Relaxed structures: InAlN2

A uniaxial stress strained InAlN2 along [1-100]. Positive strain is tensile. Indices refer to the conventional cell of the ordered crystal (P3m1). The atoms and the rest of the lattice relaxed, so that the only stress is the imposed one.

InAlN2 (P3m1), relaxed in r2SCAN (VASP):
{"group": "P3m1", "cell": {"a": 3.309, "c": 5.456}, "sites": [["Al", "1a", 0, 0, 0.505], ["In", "1c", "2/3", "1/3", 0.0045], ["N", "1a", 0, 0, 0.8457], ["N", "1c", "2/3", "1/3", 0.4048]]}

InAlN2 (P3m1), -1.6% uniaxial strain along [1-100], relaxed in r2SCAN (VASP):
{"group": "Cm", "cell": {"a": 5.64, "b": 3.328, "c": 5.472, "beta": 90.02}, "sites": [["Al", "2a", 0.0002, 0, 0.4946], ["In", "2a", 0.1653, 0.5, 0.9945], ["N", "2a", 0.0027, 0, 0.1552], ["N", "2a", 0.1652, 0.5, 0.5957]]}

InAlN2 (P3m1), -1.6% uniaxial strain along [1-100], relaxed in PBEsol (VASP):
{"group": "Cm", "cell": {"a": 5.637, "b": 3.327, "c": 5.464, "beta": 90.03}, "sites": [["Al", "2a", 0.0002, 0, 0.4955], ["In", "2a", 0.1653, 0.5, 0.9941], ["N", "2a", 0.0028, 0, 0.1543], ["N", "2a", 0.165, 0.5, 0.5962]]}

InAlN2 (P3m1), -0.8% uniaxial strain along [1-100], relaxed in r2SCAN (VASP):
{"group": "Cm", "cell": {"a": 5.685, "b": 3.318, "c": 5.464, "beta": 90.01}, "sites": [["Al", "2a", 0.0001, 0, 0.4948], ["In", "2a", 0.166, 0.5, 0.995], ["N", "2a", 0.0013, 0, 0.1548], ["N", "2a", 0.166, 0.5, 0.5955]]}

InAlN2 (P3m1), -0.8% uniaxial strain along [1-100], relaxed in PBEsol (VASP):
{"group": "Cm", "cell": {"a": 5.682, "b": 3.317, "c": 5.457, "beta": 90.01}, "sites": [["Al", "2a", 0.0001, 0, 0.4957], ["In", "2a", 0.166, 0.5, 0.9946], ["N", "2a", 0.0013, 0, 0.1538], ["N", "2a", 0.1659, 0.5, 0.5959]]}

InAlN2 (P3m1), +0.8% uniaxial strain along [1-100], relaxed in r2SCAN (VASP):
{"group": "Cm", "cell": {"a": 5.777, "b": 3.3, "c": 5.448, "beta": 90.0}, "sites": [["Al", "2a", 0, 0, 0.4952], ["In", "2a", 0.3327, 0, 0.9961], ["N", "2a", 0.0012, 0, 0.1538], ["N", "2a", 0.3327, 0, 0.5949]]}

InAlN2 (P3m1), +0.8% uniaxial strain along [1-100], relaxed in PBEsol (VASP):
{"group": "Cm", "cell": {"a": 5.774, "b": 3.298, "c": 5.44, "beta": 90.01}, "sites": [["Al", "2a", 0.0001, 0, 0.4961], ["In", "2a", 0.3327, 0, 0.9957], ["N", "2a", 0.0013, 0, 0.1529], ["N", "2a", 0.3326, 0, 0.5954]]}

InAlN2 (P3m1), +1.6% uniaxial strain along [1-100], relaxed in r2SCAN (VASP):
{"group": "Cm", "cell": {"a": 5.823, "b": 3.292, "c": 5.44, "beta": 90.0}, "sites": [["Al", "2a", 0, 0, 0.5047], ["In", "2a", 0.3321, 0, 0.0033], ["N", "2a", 0.0024, 0, 0.8467], ["N", "2a", 0.3321, 0, 0.4053]]}

InAlN2 (P3m1), +1.6% uniaxial strain along [1-100], relaxed in PBEsol (VASP):
{"group": "Cm", "cell": {"a": 5.82, "b": 3.29, "c": 5.431, "beta": 90.01}, "sites": [["Al", "2a", 0.0001, 0, 0.4962], ["In", "2a", 0.3321, 0, 0.9963], ["N", "2a", 0.0025, 0, 0.1524], ["N", "2a", 0.332, 0, 0.5951]]}

InAlN2 (P3m1), +1.6% uniaxial strain along [1-100], other dimensions held, relaxed in r2SCAN (VASP):
{"group": "Cm", "cell": {"a": 5.823, "b": 3.309, "c": 5.456, "beta": 90.0}, "sites": [["Al", "2a", 0.5, 0.5, 0.4951], ["In", "2a", 0.3324, 0, 0.9968], ["N", "2a", 0.0018, 0, 0.1533], ["N", "2a", 0.3325, 0, 0.5948]]}

InAlN2 (P3m1), +1.6% uniaxial strain along [1-100], other dimensions held, relaxed in PBEsol (VASP):
{"group": "Cm", "cell": {"a": 5.82, "b": 3.307, "c": 5.449, "beta": 90.0}, "sites": [["Al", "2a", 0, 0, 0.496], ["In", "2a", 0.3325, 0, 0.9964], ["N", "2a", 0.0019, 0, 0.1523], ["N", "2a", 0.3323, 0, 0.5953]]}
